Relaxed structures: FeSi2

The amount of Pt in FeSi2 was varied, by putting it in place of one Si atom in cells of 24, 12 and 6 atoms. In each cell the atoms and the lattice relaxed.

FeSi2 (P4/mmm), relaxed in BEEF-vdW (VASP):
{"group": "P4/mmm", "cell": {"a": 2.699, "c": 5.139}, "sites": [["Fe", "1a", 0, 0, 0], ["Si", "2h", 0.5, 0.5, 0.2734]]}

FeSi2 (P4/mmm), relaxed in AM05 (Quantum ESPRESSO):
{"group": "P4/mmm", "cell": {"a": 2.666, "c": 5.105}, "sites": [["Fe", "1a", 0, 0, 0], ["Si", "2h", 0.5, 0.5, 0.2715]]}

FeSi2 (P4/mmm), relaxed in r2SCAN+SOC (our DFT code):
{"group": "P4/mmm", "cell": {"a": 2.68, "c": 5.106}, "sites": [["Fe", "1a", 0, 0, 0], ["Si", "2h", 0.5, 0.5, 0.2713]]}

Pt substituting for Si in FeSi2 (P4/mmm), 6.25% Pt, relaxed in r2SCAN (our DFT code):
{"group": "I4mm", "cell": {"a": 7.579, "c": 10.388}, "sites": [["Fe", "8d", 0, 0.2506, 0.5071], ["Fe", "8d", 0, 0.2563, 0.9866], ["Pt", "2a", 0, 0, 0.1558], ["Si", "2a", 0, 0, 0.3755], ["Si", "2a", 0, 0, 0.6372], ["Si", "2a", 0, 0, 0.8647], ["Si", "4b", 0, 0.5, 0.1334], ["Si", "4b", 0, 0.5, 0.3616], ["Si", "8c", 0.2391, 0.2391, 0.1361], ["Si", "8c", 0.2472, 0.2472, 0.3643]]}

Pt substituting for Si in FeSi2 (P4/mmm), 6.25% Pt, relaxed in PBEsol (our DFT code):
{"group": "I4mm", "cell": {"a": 7.557, "c": 10.402}, "sites": [["Fe", "8d", 0, 0.2508, 0.5076], ["Fe", "8d", 0, 0.2558, 0.9864], ["Pt", "2a", 0, 0, 0.1559], ["Si", "2a", 0, 0, 0.3756], ["Si", "2a", 0, 0, 0.6381], ["Si", "2a", 0, 0, 0.8643], ["Si", "4b", 0, 0.5, 0.1339], ["Si", "4b", 0, 0.5, 0.3611], ["Si", "8c", 0.2391, 0.2391, 0.1363], ["Si", "8c", 0.2471, 0.2471, 0.3637]]}

Pt substituting for Si in FeSi2 (P4/mmm), 6.25% Pt, relaxed in BEEF-vdW (VASP):
{"group": "I4mm", "cell": {"a": 7.629, "c": 10.475}, "sites": [["Fe", "8d", 0, 0.2508, 0.5079], ["Fe", "8d", 0, 0.2566, 0.986], ["Pt", "2a", 0, 0, 0.157], ["Si", "2a", 0, 0, 0.3763], ["Si", "2a", 0, 0, 0.639], ["Si", "2a", 0, 0, 0.864], ["Si", "4b", 0, 0.5, 0.1348], ["Si", "4b", 0, 0.5, 0.3599], ["Si", "8c", 0.2394, 0.2394, 0.1369], ["Si", "8c", 0.2469, 0.2469, 0.3628]]}

Pt substituting for Si in FeSi2 (P4/mmm), 6.25% Pt, relaxed in r2SCAN+SOC (our DFT code):
{"group": "I4mm", "cell": {"a": 7.578, "c": 10.388}, "sites": [["Fe", "8d", 0, 0.2507, 0.5071], ["Fe", "8d", 0, 0.2561, 0.9867], ["Pt", "2a", 0, 0, 0.1554], ["Si", "2a", 0, 0, 0.3752], ["Si", "2a", 0, 0, 0.6372], ["Si", "2a", 0, 0, 0.8646], ["Si", "4b", 0, 0.5, 0.1334], ["Si", "4b", 0, 0.5, 0.3616], ["Si", "8c", 0.239, 0.239, 0.1362], ["Si", "8c", 0.2472, 0.2472, 0.3644]]}

Pt substituting for Si in FeSi2 (P4/mmm), 6.25% Pt, relaxed in HSE06 (our DFT code):
{"group": "I4mm", "cell": {"a": 7.539, "c": 10.336}, "sites": [["Fe", "8d", 0, 0.2505, 0.5064], ["Fe", "8d", 0, 0.2567, 0.9869], ["Pt", "2a", 0, 0, 0.1573], ["Si", "2a", 0, 0, 0.3765], ["Si", "2a", 0, 0, 0.637], ["Si", "2a", 0, 0, 0.8661], ["Si", "4b", 0, 0.5, 0.1326], ["Si", "4b", 0, 0.5, 0.3618], ["Si", "8c", 0.2392, 0.2392, 0.1358], ["Si", "8c", 0.2475, 0.2475, 0.3646]]}

Pt substituting for Si in FeSi2 (P4/mmm), 6.25% Pt, relaxed in HSEsol (our DFT code):
{"group": "I4mm", "cell": {"a": 7.49, "c": 10.291}, "sites": [["Fe", "8d", 0, 0.2505, 0.5062], ["Fe", "8d", 0, 0.2563, 0.9871], ["Pt", "2a", 0, 0, 0.1571], ["Si", "2a", 0, 0, 0.3764], ["Si", "2a", 0, 0, 0.6369], ["Si", "2a", 0, 0, 0.8661], ["Si", "4b", 0, 0.5, 0.1324], ["Si", "4b", 0, 0.5, 0.3621], ["Si", "8c", 0.2394, 0.2394, 0.1356], ["Si", "8c", 0.2476, 0.2476, 0.3647]]}

Pt substituting for Si in FeSi2 (P4/mmm), 12.5% Pt, relaxed in r2SCAN (our DFT code):
12
Lattice="0 5.3816 0 -5.3816 0 0 2.6908 2.6908 5.2188" pbc="T T T"
Si -1.345 1.345 1.424
Si -4.036 4.036 1.424
Si -1.345 4.036 1.353
Pt -4.036 1.345 1.606
Si -1.345 4.036 3.798
Si 1.345 4.036 3.807
Si -1.345 6.727 3.807
Si 1.345 6.727 3.868
Fe -2.706 2.676 5.166
Fe 0.015 2.676 5.166
Fe -2.706 5.397 5.166
Fe 0.015 5.397 5.166

Pt substituting for Si in FeSi2 (P4/mmm), 12.5% Pt, relaxed in PBEsol (our DFT code):
12
Lattice="0 5.353 0 -5.353 0 0 2.6765 2.6765 5.2394" pbc="T T T"
Si -1.338 1.338 1.433
Si -4.015 4.015 1.433
Si -1.338 4.015 1.365
Pt -4.015 1.338 1.62
Si -1.338 4.015 3.805
Si 1.338 4.015 3.813
Si -1.338 6.691 3.813
Si 1.338 6.691 3.882
Fe -2.687 2.666 5.188
Fe 0.01 2.666 5.188
Fe -2.687 5.363 5.188
Fe 0.01 5.363 5.188

Pt substituting for Si in FeSi2 (P4/mmm), 12.5% Pt, relaxed in BEEF-vdW (VASP):
12
Lattice="0 5.4164 0 -5.4164 0 0 2.7082 2.7082 5.2714" pbc="T T T"
Si -1.354 1.354 1.444
Si -4.062 4.062 1.444
Si -1.354 4.062 1.385
Pt -4.062 1.354 1.642
Si -1.354 4.062 3.824
Si 1.354 4.062 3.826
Si -1.354 6.771 3.826
Si 1.354 6.771 3.913
Fe -2.721 2.695 5.217
Fe 0.013 2.695 5.217
Fe -2.721 5.429 5.217
Fe 0.013 5.429 5.217

Pt substituting for Si in FeSi2 (P4/mmm), 12.5% Pt, relaxed in r2SCAN+SOC (our DFT code):
12
Lattice="0 5.3793 0 -5.3793 0 0 2.6897 2.6897 5.2188" pbc="T T T"
Si -1.345 1.345 1.425
Si -4.034 4.034 1.425
Si -1.345 4.034 1.353
Pt -4.034 1.345 1.601
Si -1.345 4.034 3.798
Si 1.345 4.034 3.808
Si -1.345 6.724 3.808
Si 1.345 6.724 3.865
Fe -2.704 2.675 5.167
Fe 0.015 2.675 5.167
Fe -2.704 5.394 5.167
Fe 0.015 5.394 5.167

Pt substituting for Si in FeSi2 (P4/mmm), 12.5% Pt, relaxed in HSE06 (our DFT code):
12
Lattice="0 5.3597 0 -5.3597 0 0 2.6799 2.6799 5.1816" pbc="T T T"
Si -1.34 4.02 1.335
Si -1.34 1.34 1.41
Si -4.02 4.02 1.41
Pt -4.02 1.34 1.6
Si -1.34 4.02 3.782
Si 1.34 4.02 3.783
Si -1.34 6.7 3.783
Si 1.34 6.7 3.845
Fe -2.698 2.661 5.126
Fe 0.019 2.661 5.126
Fe -2.698 5.378 5.126
Fe 0.019 5.378 5.126

Pt substituting for Si in FeSi2 (P4/mmm), 12.5% Pt, relaxed in HSEsol (our DFT code):
12
Lattice="0 5.3207 0 -5.3207 0 0 2.6603 2.6603 5.1613" pbc="T T T"
Si -1.33 3.99 1.328
Si -1.33 1.33 1.403
Si -3.99 3.99 1.403
Pt -3.99 1.33 1.592
Si -1.33 3.99 3.768
Si 1.33 3.99 3.769
Si -1.33 6.651 3.769
Si 1.33 6.651 3.83
Fe -2.678 2.643 5.107
Fe 0.017 2.643 5.107
Fe -2.678 5.338 5.107
Fe 0.017 5.338 5.107

Pt substituting for Si in FeSi2 (P4/mmm), 25% Pt, relaxed in r2SCAN (our DFT code):
6
Lattice="-2.66 2.66 0 -2.66 -2.66 0 2.66 0 5.4029" pbc="T T T"
Si -1.33 1.33 1.516
Pt -1.33 -1.33 1.63
Si -1.33 -1.33 3.95
Si -1.33 1.33 3.932
Fe -2.66 0 5.292
Fe 0 0 5.292

Pt substituting for Si in FeSi2 (P4/mmm), 25% Pt, relaxed in PBEsol (our DFT code):
6
Lattice="-2.6338 2.6338 0 -2.6338 -2.6338 0 2.6338 0 5.4567" pbc="T T T"
Si -1.317 1.317 1.545
Pt -1.317 -1.317 1.652
Si -1.317 -1.317 3.974
Si -1.317 1.317 3.959
Fe -2.634 0 5.348
Fe 0 0 5.348

Pt substituting for Si in FeSi2 (P4/mmm), 25% Pt, relaxed in BEEF-vdW (VASP):
6
Lattice="-2.6745 2.6745 0 -2.6745 -2.6745 0 2.6745 0 5.4832" pbc="T T T"
Si -1.337 1.337 1.554
Pt -1.337 -1.337 1.672
Si -1.337 -1.337 4.003
Si -1.337 1.337 3.968
Fe -2.675 0 5.368
Fe 0 0 5.368

Pt substituting for Si in FeSi2 (P4/mmm), 25% Pt, relaxed in AM05 (Quantum ESPRESSO):
6
Lattice="-2.623 2.623 0 -2.623 -2.623 0 2.623 0 5.4554" pbc="T T T"
Si -1.311 1.311 1.536
Pt -1.311 -1.311 1.655
Si -1.311 -1.311 3.976
Si -1.311 1.311 3.959
Fe -2.623 0 5.348
Fe 0 0 5.348

Pt substituting for Si in FeSi2 (P4/mmm), 25% Pt, relaxed in r2SCAN+SOC (our DFT code):
6
Lattice="-2.6576 2.6576 0 -2.6576 -2.6576 0 2.6576 0 5.4051" pbc="T T T"
Si -1.329 1.329 1.518
Pt -1.329 -1.329 1.627
Si -1.329 -1.329 3.949
Si -1.329 1.329 3.934
Fe -2.658 0 5.296
Fe 0 0 5.296

Pt substituting for Si in FeSi2 (P4/mmm), 25% Pt, relaxed in HSE06 (our DFT code):
6
Lattice="-2.6593 2.6593 0 -2.6593 -2.6593 0 2.6593 0 5.3342" pbc="T T T"
Si -1.33 1.33 1.465
Pt -1.33 -1.33 1.624
Si -1.33 -1.33 3.926
Si -1.33 1.33 3.884
Fe -2.659 0 5.219
Fe 0 0 5.219

Pt substituting for Si in FeSi2 (P4/mmm), 25% Pt, relaxed in HSEsol (our DFT code):
6
Lattice="-2.6343 2.6343 0 -2.6343 -2.6343 0 2.6343 0 5.3231" pbc="T T T"
Si -1.317 1.317 1.454
Pt -1.317 -1.317 1.621
Si -1.317 -1.317 3.915
Si -1.317 1.317 3.88
Fe -2.634 0 5.211
Fe 0 0 5.211
